Crystal record: MgCdCo4O6 (Cm)

MgCdCo4O6 was derived from MgCdZn4O6 (Cm; itself made from ZnO by substitution) by replacing Zn by Co.

How was it computed?
VASP relaxed the cell in PBE, with PBE PAW potentials (O, Mg, Co, Cd), a 520 eV cutoff, Gaussian smearing of 0.1 eV. A copy was also relaxed with the machine-learned potential CHGNet 0.3.0.

Computing times, on virtual CPUs of a shared server
Method | k-points | One run
PBE (VASP) | 6×6×6 | 2.6 min on 8 CPUs
CHGNet 0.3.0 | n/a | under 1 s on 1 CPU
One run is the wall time to compute the 12-atom cell from scratch, at fixed geometry with those k-points, plus any analysis of its bands, orbitals and charges, which differs between methods.

PBE often misses the gap of magnetic compounds like this one. Bulk MgCdCo4O6 was computed with parallel spins. At its relaxed geometry under PBE, one antiparallel start ends about 65 meV per magnetic atom lower, so the moment, gap and stability given are not the ground state's.

Where are the atoms?
The crystal is monoclinic (Cm). Its primitive cell in fractional coordinates:
a, b, c = 5.743, 5.743, 5.327 Å; α, β, γ = 90.02°, 90.02°, 120.16°
O 0.6642 0.3313 0.8762
O 0.3685 0.3685 0.3752
O 0.3313 0.6642 0.8762
O 0.0021 0.6341 0.3665
O 0.9988 0.9988 0.9237
O 0.6341 0.0021 0.3665
Mg 0.3411 0.3411 0.0029
Co 0.6716 0.3354 0.5028
Co 0.3354 0.6716 0.5028
Co 0.9995 0.6552 0.9941
Co 0.6552 0.9995 0.9941
Cd 0.9983 0.9983 0.5007

What does the calculation predict?
Formation energy (eV/atom): PBE gives −1.035
Spin moment per atom (μB): PBE gives 1.00
Volume per atom (Å³): PBE gives 12.66, CHGNet 0.3.0 gives 12.97
Bulk modulus (GPa): CHGNet 0.3.0 gives 88

It has no band gap in PBE, and the states at the Fermi level are mainly Co d.

What is known of its stability?
At 0 K, CHGNet 0.3.0 finds no imaginary vibration in a supercell of 24 atoms.